Relaxed structures: AlNbAs2Br2

Biaxial strain was applied to a sheet of AlNbAs2Br2 in its plane. Positive strain is tensile. Only the atoms relaxed in the strained cells.

A sheet of AlNbAs2Br2, relaxed in PBEsol (VASP):
6
Lattice="6.2707 0 0 0 3.5743 0 0 0 16.3129" pbc="T T F"
Br 5.342 1.787 6.541
Br 2.276 0 6.603
Al 3.163 1.787 8.292
Nb 6.026 0 8.479
As 1.056 1.787 9.657
As 4.085 0 9.874

A sheet of AlNbAs2Br2, -1.6% biaxial strain in its plane, relaxed in PBEsol (VASP):
6
Lattice="6.1692 0 0 0 3.5169 0 0 0 16.3129" pbc="T T F"
Br 5.256 1.758 6.532
Br 2.226 0 6.568
Al 3.125 1.758 8.256
Nb 5.912 0 8.494
As 1.076 1.758 9.684
As 3.996 0 9.913

A sheet of AlNbAs2Br2, -0.8% biaxial strain in its plane, relaxed in PBEsol (VASP):
6
Lattice="6.2194 0 0 0 3.5455 0 0 0 16.3129" pbc="T T F"
Br 5.298 1.773 6.537
Br 2.251 0 6.585
Al 3.144 1.773 8.274
Nb 5.968 0 8.487
As 1.066 1.773 9.671
As 4.04 0 9.894

A sheet of AlNbAs2Br2, +0.8% biaxial strain in its plane, relaxed in PBEsol (VASP):
6
Lattice="6.3197 0 0 0 3.6027 0 0 0 16.3129" pbc="T T F"
Br 5.387 1.801 6.544
Br 2.3 0 6.621
Al 3.178 1.801 8.312
Nb 6.081 0 8.471
As 1.046 1.801 9.646
As 4.127 0 9.853

A sheet of AlNbAs2Br2, +1.6% biaxial strain in its plane, relaxed in PBEsol (VASP):
6
Lattice="6.3698 0 0 0 3.6313 0 0 0 16.3129" pbc="T T F"
Br 5.438 1.816 6.545
Br 2.324 0 6.64
Al 3.19 1.816 8.333
Nb 6.139 0 8.462
As 1.034 1.816 9.637
As 4.171 0 9.83
